Crystal record: MgMn3Te4 (P-43m)

MgMn3Te4 was built from BeTe (F-43m) by replacing 25% of the Be by Mg in an ordered pattern, then replacing Be by Mn.

Method
PBEsol: plane-wave DFT (VASP), gave the structure
HSE06: hybrid DFT (VASP), at the PBEsol geometry
PET-OMat-S: machine-learned potential, relaxed for itself

Computing times, on virtual CPUs of a shared Intel Xeon server
Method | k-points | One run
PBEsol (VASP) | 5×5×5 | 3.2 min on 1 CPU
r2SCAN (VASP) | 5×5×5 | 5.8 min on 2 CPUs
HSE06 (VASP) | 3×3×3 | 5.9 min on 8 CPUs
PET-OMat-S | n/a | under 1 s on 1 CPU
One run is the wall time to compute the 8-atom cell from scratch, at fixed geometry with those k-points, plus any analysis of its bands, orbitals and charges, which differs between methods.

Spin-orbit coupling is left out of the properties listed below, though the crystal holds Te. The formation energy's elemental references include antiferromagnetic fcc Mn. Bulk MgMn3Te4 was computed with parallel spins. At its relaxed geometry under PBEsol, one antiparallel start ends about 155 meV per magnetic atom lower, so the moment, gap and stability given are not the ground state's.

Structure
{"space_group": "P-43m (No. 215)", "abc_angstrom": [6.305, 6.305, 6.305], "angles": [90, 90, 90], "sites": [["Mg", "1a", 0, 0, 0], ["Mn", "3c", 0, 0.5, 0.5], ["Te", "4e", 0.2554, 0.2554, 0.2554]]}

Mg has 4 Te at 2.79 Å; Mn has 4 Te at 2.71 Å.

Properties
Property | PBEsol | HSE06 | PET-OMat-S
Band gap (eV) | 0.14 | 1.82 | n/a
Formation energy (eV/atom) | −0.106 | n/a | −0.289
Spin moment per atom (μB) | 1.88 | 1.87 | n/a
Volume per atom (Å³) | 31.33 | n/a | 32.95
Bulk modulus (GPa) | 42 | n/a | 38

The PBEsol gap is so narrow that the bands may be crossed or inverted. r2SCAN in the program VASP disagrees on the formation energy, giving −0.688 eV/atom.

Stability
At 0 K, PBEsol finds no imaginary vibration at the zone centre, though r2SCAN in the program VASP finds it unstable in this magnetic order.